Relaxed structures: Ca5As3

The amount of Si in Ca5As3 was varied, by putting it in place of one As atom in cells of 32 and 16 atoms. In each cell the atoms and the lattice relaxed.

Si substituting for As in Ca5As3 (P63/mcm), 8.33% Si, relaxed in r2SCAN (VASP):
{"group": "Amm2", "cell": {"a": 13.54, "b": 14.8, "c": 8.531}, "sites": [["As", "2a", 0, 0, 0.6095], ["As", "4c", 0.2503, 0, 0.3856], ["As", "4d", 0, 0.1946, 0.1943], ["As", "4e", 0.5, 0.1894, 0.1893], ["As", "8f", 0.2495, 0.1942, 0.807], ["Ca", "2a", 0, 0, 0.2544], ["Ca", "2b", 0.5, 0, 0.2696], ["Ca", "4c", 0.2557, 0, 0.7409], ["Ca", "4d", 0, 0.1273, 0.8718], ["Ca", "4e", 0.5, 0.1344, 0.8648], ["Ca", "8f", 0.1246, 0.1656, 0.5009], ["Ca", "8f", 0.2449, 0.1299, 0.1293], ["Ca", "8f", 0.375, 0.1662, 0.5006], ["Si", "2b", 0.5, 0, 0.622]]}

Si substituting for As in Ca5As3 (P63/mcm), 8.33% Si, relaxed in PBEsol (VASP):
{"group": "Amm2", "cell": {"a": 13.273, "b": 14.686, "c": 8.467}, "sites": [["As", "2a", 0, 0, 0.6102], ["As", "4c", 0.25, 0, 0.3864], ["As", "4d", 0, 0.1945, 0.1942], ["As", "4e", 0.5, 0.191, 0.1907], ["As", "8f", 0.2492, 0.1944, 0.8068], ["Ca", "2a", 0, 0, 0.2555], ["Ca", "2b", 0.5, 0, 0.2655], ["Ca", "4c", 0.2555, 0, 0.7413], ["Ca", "4d", 0, 0.128, 0.8714], ["Ca", "4e", 0.5, 0.1323, 0.8666], ["Ca", "8f", 0.1249, 0.1659, 0.5005], ["Ca", "8f", 0.2478, 0.1297, 0.1292], ["Ca", "8f", 0.3755, 0.1661, 0.5008], ["Si", "2b", 0.5, 0, 0.6179]]}

Si substituting for As in Ca5As3 (P63/mcm), 16.7% Si, relaxed in r2SCAN (VASP):
16
Lattice="0 0 6.7366 8.559 0 0 -4.2795 7.434 0" pbc="T T T"
Ca 4.291 2.452 0.011
Ca 0.011 4.982 0.011
Ca 2.276 0 1.684
Si 5.296 0 1.684
Ca 7.405 1.981 1.684
As 1.622 2.828 1.684
As 5.902 4.606 1.684
Ca 3.126 5.453 1.684
Ca 4.291 2.452 3.358
Ca 0.011 4.982 3.358
As 3.258 0 5.052
Ca 6.308 0 5.052
Ca 1.129 1.978 5.052
As -1.63 2.871 5.052
As 2.649 4.563 5.052
Ca 5.408 5.456 5.052

Si substituting for As in Ca5As3 (P63/mcm), 16.7% Si, relaxed in PBEsol (VASP):
16
Lattice="0 0 6.6121 8.4917 0 0 -4.2458 7.3767 0" pbc="T T T"
Ca 4.256 2.438 0.009
Ca 0.01 4.939 0.009
Ca 2.247 0 1.653
Si 5.239 0 1.653
Ca 7.353 1.954 1.653
As 1.616 2.816 1.653
As 5.862 4.56 1.653
Ca 3.107 5.423 1.653
Ca 4.256 2.438 3.297
Ca 0.01 4.939 3.297
As 3.248 0 4.959
Ca 6.267 0 4.959
Ca 1.116 1.952 4.959
As -1.622 2.855 4.959
As 2.624 4.522 4.959
Ca 5.362 5.424 4.959
